Orthorhombic ZnCdSb2O7 from first principles

ZnCdSb2O7 was modelled from Hg2Nb2O7 (Fd-3m) by replacing Hg by Cd, then replacing 50% of the Cd by Zn in an ordered pattern, then replacing Nb by Sb.

Method
PBEsol: plane-wave DFT, gave the structure
MACE-MPA-0: machine-learned potential, relaxed for itself
r2SCAN: meta-GGA DFT, relaxed for itself

Computing times, on virtual CPUs of a shared Intel Xeon (Granite Rapids) server
Method | k-points | One run
PBEsol | 4×4×4 | 2.6 min on 1 CPU
r2SCAN | 4×4×4 | 2.1 min on 1 CPU
MACE-MPA-0 | n/a | under 1 s on 1 CPU
One run is the wall time to compute the 22-atom cell from scratch, at fixed geometry with those k-points, plus any analysis of its bands, orbitals and charges, which differs between methods.

In PBEsol, the valence edge lies off the points of symmetry and was only roughly located, which at times puts the hole mass 10% or more off.

Structure
data_ZnCdSb2O7
_symmetry_space_group_name_H-M 'Imma'
_symmetry_Int_Tables_number 74
_cell_length_a 7.15
_cell_length_b 7.241
_cell_length_c 10.225
_cell_angle_alpha 90
_cell_angle_beta 90
_cell_angle_gamma 90
loop_
_atom_site_label
_atom_site_fract_x
_atom_site_fract_y
_atom_site_fract_z
O1 0 0.75 0.1468
O2 0.2975 0.0467 0.1261
O3 0 0.25 0.5742
O4 0 0.25 0.1705
Sb1 0 0 0.5
Sb2 0.25 0.25 0.25
Cd1 0 0 0
Zn1 0.25 0.25 0.75

Zn has 8 O at 2.08 to 2.54 Å; Cd has 8 O at 2.35 to 2.51 Å; Sb has 6 O at 1.96 to 1.97 Å.

Properties
Property | Method and value
Band gap (eV) | PBEsol gives 0.78, r2SCAN gives 1.53
Formation energy (eV/atom) | PBEsol gives −1.364, MACE-MPA-0 gives −1.494, r2SCAN gives −1.518
Volume per atom (Å³) | PBEsol gives 12.03, MACE-MPA-0 gives 12.45, r2SCAN gives 11.99
Bulk modulus (GPa) | MACE-MPA-0 gives 147
Harmonic-mean electron mass (m_e) | PBEsol gives 0.195, r2SCAN gives 0.231
Harmonic-mean hole mass (m_e) | PBEsol gives 2.95, r2SCAN gives 3.04

In PBEsol the gap is indirect; the valence edge is mainly O p; the conduction edge is mainly Sb s and O s.

Stability
At 0 K, MACE-MPA-0 finds it unstable, with imaginary vibration at the zone centre (down to 71i cm⁻¹).